Computed properties of CrCd3 (Pm-3m)

This crystal was built from NbIr3 (Pm-3m) by replacing Ir by Cd, then replacing Nb by Cr.

Method
r2SCAN: meta-GGA DFT (VASP), gave the structure
HSE06: hybrid DFT (VASP), at the r2SCAN geometry
PBEsol: plane-wave DFT (VASP), relaxed for itself

Computing times, on virtual CPUs of a shared Intel Xeon server
Method | k-points | One run
r2SCAN (VASP) | 9×9×9 | not given
r2SCAN (GPAW) | 9×9×9 | 1.9 min on 4 CPUs
PBEsol (VASP) | 9×9×9 | not given
r2SCAN+SOC (VASP) | 9×9×9 | not given
LAK (VASP) | 9×9×9 | not given
MS0 (VASP) | 9×9×9 | not given
HSE06 (VASP) | 8×8×8 | not given
PBEsol+DMFT (w2dynamics) | 16×16×16 | not given
One run is the wall time to compute the 4-atom cell from scratch, at fixed geometry with those k-points, plus any analysis of its bands, orbitals and charges, which differs between methods. HSE06 (VASP) takes its exact exchange from every second k-point along each axis. DMFT's k-points and times are for primitive cells, which can have fewer atoms, and one run covers its bands and all the iterations of its loop.

r2SCAN tends to overstate a metal's moments. HSE06 tends to make a metal's bands too wide and its moments too large, so a GGA is often nearer to measurement. Bulk CrCd3 was computed with parallel spins. At its relaxed geometry under PBEsol, the lower of two antiparallel starts ends about 105 meV per magnetic atom lower, so the moment, gap and stability given are not the ground state's.

Structure
data_CrCd3
_symmetry_space_group_name_H-M 'Pm-3m'
_symmetry_Int_Tables_number 221
_cell_length_a 4.304
_cell_length_b 4.304
_cell_length_c 4.304
_cell_angle_alpha 90
_cell_angle_beta 90
_cell_angle_gamma 90
loop_
_atom_site_label
_atom_site_fract_x
_atom_site_fract_y
_atom_site_fract_z
Cr1 0 0 0
Cd1 0 0.5 0.5

Properties
Property | Method and value
Formation energy (eV/atom) | r2SCAN gives 0.124, PBEsol gives 0.283
Spin moment per atom (μB) | r2SCAN gives 1.02, HSE06 gives 1.10, PBEsol gives 0.93
Volume per atom (Å³) | r2SCAN gives 19.93, PBEsol gives 18.93
Bulk modulus (GPa) | r2SCAN gives 68, PBEsol gives 75

It has no band gap in r2SCAN, and the states at the Fermi level are mainly Cr d and Cd p. It has none in HSE06 either. LAK in the program VASP disagrees on the volume per atom, giving 21.70 Å³. Dynamical mean-field theory (PBEsol+DMFT in w2dynamics; U = 4.5 eV and J = 0.7 eV on Cr d) describes the paramagnet at 600 K. Such results depend on U and J. The paramagnet is a bad metal, in which d electrons of Cr scatter too strongly to form quasiparticles, so it has no mass enhancement. It has unscreened d moments of up to 4.1 μB.

Stability
At 0 K, PBEsol finds no imaginary vibration at the zone centre. In r2SCAN it is unstable against its elements.